TiTa2Nb2N5 (C2/m)

The starting structure is that of NbN (Fm-3m), with 1/5 of the Nb replaced by Ti and 2/5 of the Nb replaced by Ta in one ordered arrangement.

PBEsol: plane-wave DFT, gave the structure
MACE-MPA-0: machine-learned potential, relaxed for itself

Computing times, on virtual CPUs of a shared Intel Xeon (Granite Rapids) server
Method | k-points | One run
PBEsol | 9×9×7 | 67 s on 2 CPUs
r2SCAN+SOC | 9×9×7 | 10 min on 2 CPUs
MACE-MPA-0 | n/a | under 1 s on 1 CPU
One run is the wall time to compute the 10-atom cell from scratch, at fixed geometry with those k-points, plus any analysis of its bands, orbitals and charges, which differs between methods.

The density of states is a broadened average over interpolated bands, and can be 20% or more from the value at the Fermi level itself.

The crystal is monoclinic (C2/m). Its primitive cell in POSCAR format:
TiTa2Nb2N5
1.0
4.8899 -2.1583 -0.026
4.8899 2.1583 -0.026
-4.9156 0 4.9081
N Ti Nb Ta
5 1 2 2
Direct
0 0 0
0.6124 0.6124 0.4124
0.2045 0.2045 0.7814
0.7955 0.7955 0.2186
0.3876 0.3876 0.5876
0.5 0.5 0
0.7 0.7 0.8169
0.3 0.3 0.1831
0.9199 0.9199 0.6299
0.0801 0.0801 0.3701

Formation energy (eV/atom): PBEsol gives −1.313, MACE-MPA-0 gives −1.138
Volume per atom (Å³): PBEsol gives 10.30, MACE-MPA-0 gives 10.69
Bulk modulus (GPa): PBEsol gives 331, MACE-MPA-0 gives 279
Density of states at E_F (states/eV per atom): PBEsol gives 0.35
Shear modulus (GPa): PBEsol gives 152, MACE-MPA-0 gives 75
Highest phonon at Γ (cm⁻¹): PBEsol gives 681, MACE-MPA-0 gives 559

It has no band gap in PBEsol, and the states at the Fermi level are mainly Nb d, Ta d and Ti d.

At 0 K, PBEsol finds it unstable, with imaginary vibration at the zone centre (down to 30i cm⁻¹).